Relaxed structures: Te4O9

In Te4O9, one Te atom in 8 (6-fold site) was replaced by Ag or Au. All runs used one cell of 26 atoms, in which the atoms and the lattice relaxed.

Te4O9 (R-3), relaxed in SCAN+rVV10 (VASP):
{"group": "R-3", "cell": {"a": 9.32, "c": 14.384}, "sites": [["O", "18f", 0.0188, 0.1738, 0.2599], ["O", "18f", 0.0291, 0.7712, 0.5466], ["O", "18f", 0.0327, 0.1798, 0.9007], ["Te", "6c", 0, 0, 0.1815], ["Te", "18f", 0.0215, 0.2836, 0.5818]]}

Ag substituting for Te (6-fold site) in Te4O9 (R-3), 1 in 8, spin-polarized, relaxed in r2SCAN+D3(BJ) (VASP):
{"group": "R3", "cell": {"a": 9.364, "c": 14.234}, "sites": [["Ag", "3a", 0, 0, 0.181], ["O", "9b", 0.0223, 0.1804, 0.267], ["O", "9b", 0.0385, 0.7742, 0.5483], ["O", "9b", 0.0416, 0.1829, 0.8958], ["O", "9b", 0.1106, 0.4059, 0.1232], ["O", "9b", 0.1777, 0.1457, 0.7356], ["O", "9b", 0.1809, 0.707, 0.7615], ["Te", "3a", 0, 0, 0.8145], ["Te", "9b", 0.0205, 0.293, 0.5834], ["Te", "9b", 0.0687, 0.6869, 0.0868]]}

Ag substituting for Te (6-fold site) in Te4O9 (R-3), 1 in 8, spin-polarized, relaxed in rev-vdW-DF2 (VASP):
{"group": "R3", "cell": {"a": 9.418, "c": 14.187}, "sites": [["Ag", "3a", 0, 0, 0.1804], ["O", "9b", 0.0265, 0.1802, 0.2691], ["O", "9b", 0.0303, 0.7763, 0.5484], ["O", "9b", 0.0421, 0.1853, 0.9002], ["O", "9b", 0.1038, 0.4022, 0.119], ["O", "9b", 0.1778, 0.1459, 0.7349], ["O", "9b", 0.1837, 0.7113, 0.7608], ["Te", "3a", 0, 0, 0.8175], ["Te", "9b", 0.0172, 0.2865, 0.5844], ["Te", "9b", 0.0717, 0.6901, 0.0839]]}

Ag substituting for Te (6-fold site) in Te4O9 (R-3), 1 in 8, spin-polarized, relaxed in SCAN+rVV10 (VASP):
{"group": "R3", "cell": {"a": 9.356, "c": 14.121}, "sites": [["Ag", "3a", 0, 0, 0.1814], ["O", "9b", 0.0236, 0.1797, 0.2681], ["O", "9b", 0.0367, 0.7744, 0.5483], ["O", "9b", 0.0421, 0.1839, 0.8969], ["O", "9b", 0.1088, 0.4047, 0.1219], ["O", "9b", 0.1776, 0.1459, 0.7346], ["O", "9b", 0.1827, 0.7088, 0.7617], ["Te", "3a", 0, 0, 0.8151], ["Te", "9b", 0.02, 0.2911, 0.5844], ["Te", "9b", 0.0695, 0.6885, 0.0853]]}

Au substituting for Te (6-fold site) in Te4O9 (R-3), 1 in 8, spin-polarized, relaxed in r2SCAN+D3(BJ) (VASP) (doubtful):
{"group": "R3", "cell": {"a": 9.334, "c": 14.308}, "sites": [["Au", "3a", 0, 0, 0.181], ["O", "9b", 0.0198, 0.1763, 0.2672], ["O", "9b", 0.0345, 0.7738, 0.5468], ["O", "9b", 0.0388, 0.182, 0.8968], ["O", "9b", 0.1058, 0.4019, 0.1221], ["O", "9b", 0.1769, 0.1491, 0.7368], ["O", "9b", 0.1846, 0.7078, 0.7622], ["Te", "3a", 0, 0, 0.8153], ["Te", "9b", 0.0202, 0.2899, 0.583], ["Te", "9b", 0.0698, 0.6888, 0.0863]]}

Au substituting for Te (6-fold site) in Te4O9 (R-3), 1 in 8, spin-polarized, relaxed in rev-vdW-DF2 (VASP):
{"group": "R3", "cell": {"a": 9.398, "c": 14.239}, "sites": [["Au", "3a", 0, 0, 0.181], ["O", "9b", 0.0241, 0.1767, 0.2694], ["O", "9b", 0.0276, 0.7755, 0.5472], ["O", "9b", 0.0399, 0.1843, 0.9008], ["O", "9b", 0.1007, 0.4001, 0.1184], ["O", "9b", 0.1774, 0.149, 0.7355], ["O", "9b", 0.187, 0.7117, 0.7619], ["Te", "3a", 0, 0, 0.8175], ["Te", "9b", 0.0177, 0.2845, 0.5839], ["Te", "9b", 0.0725, 0.6916, 0.0834]]}

Au substituting for Te (6-fold site) in Te4O9 (R-3), 1 in 8, spin-polarized, relaxed in SCAN+rVV10 (VASP):
{"group": "R3", "cell": {"a": 9.326, "c": 14.19}, "sites": [["Au", "3a", 0, 0, 0.1812], ["O", "9b", 0.0211, 0.1755, 0.2679], ["O", "9b", 0.0325, 0.7744, 0.5468], ["O", "9b", 0.0393, 0.183, 0.8983], ["O", "9b", 0.1039, 0.401, 0.1206], ["O", "9b", 0.1768, 0.1496, 0.736], ["O", "9b", 0.1865, 0.7096, 0.7628], ["Te", "3a", 0, 0, 0.8161], ["Te", "9b", 0.0193, 0.2878, 0.5838], ["Te", "9b", 0.0707, 0.6906, 0.0847]]}
